Crystal record: CaMgP2TeSe5 (P1)

CaMgP2TeSe5 was modelled from CaMgP2Se6 (R3) by replacing 16.7% of the Se by Te in an ordered pattern.

How was it computed?
We optimised the atoms and lattice with plane-wave HSE06+D3 in VASP. For comparison we relaxed it with r2SCAN+D3(BJ) (VASP).

Computing times, on virtual CPUs of a shared Intel Xeon server
Method | k-points | One run
HSE06+D3 (VASP) | 3×3×3 | 5.1 min on 16 CPUs
r2SCAN+D3(BJ) (VASP) | 4×4×4 | 4.8 min on 2 CPUs
PBE0 (VASP) | 3×3×3 | 4.5 min on 16 CPUs
One run is the wall time to compute the 10-atom cell from scratch, at fixed geometry with those k-points, plus any analysis of its bands, orbitals and charges, which differs between methods. Semilocal runs correct the energies, forces and stresses of HSE06+D3 (VASP) for a coarse k-mesh, and a single run's time leaves them out.

Spin-orbit coupling is left out of the properties listed below, though the crystal holds Te. The formation energy's elemental references include orthorhombic P. HSE06+D3 (VASP): In tests on layered crystals, this functional mostly had a layer's own lattice within 1%, but put the layers 2 to 3% too far apart. The HSE06+D3 k-mesh is coarse, which can put its gap about 0.05 eV off.

Where are the atoms?
{"space_group": "P1 (No. 1)", "abc_angstrom": [6.629, 6.655, 7.984], "angles": [67.36, 65.63, 60.76], "sites": [["Mg", "1a", 0.6648, 0.6565, 0.0123], ["P", "1a", 0.3772, 0.3887, 0.8452], ["P", "1a", 0.2765, 0.2872, 0.1602], ["Ca", "1a", 0, 0.9944, 0.0155], ["Te", "1a", 0.74, 0.0689, 0.7295], ["Se", "1a", 0.4398, 0.7124, 0.7646], ["Se", "1a", 0.0778, 0.433, 0.7634], ["Se", "1a", 0.9187, 0.5548, 0.2558], ["Se", "1a", 0.2765, 0.9313, 0.2539], ["Se", "1a", 0.5442, 0.2883, 0.2529]]}

What does the calculation predict?
Property | HSE06+D3 | r2SCAN+D3(BJ)
Band gap (eV) | 2.64 | 2.04
Formation energy (eV/atom) | n/a | −0.813
Volume per atom (Å³) | 27.24 | 26.41

PBE0 typically makes a semiconductor's gap 0.5 eV too wide. The hybrid PBE0 in the program VASP disagrees on the band gap, giving 3.32 eV.

What is known of its stability?
At 0 K, the machine-learned potential MACE-MPA-0+D3(BJ) finds no imaginary vibration in a supercell of 80 atoms. Its HSE06+D3 energy of mixing from CaMgP2Se6 and CaMgP2Te6 in the R3 structure is +6 meV/atom.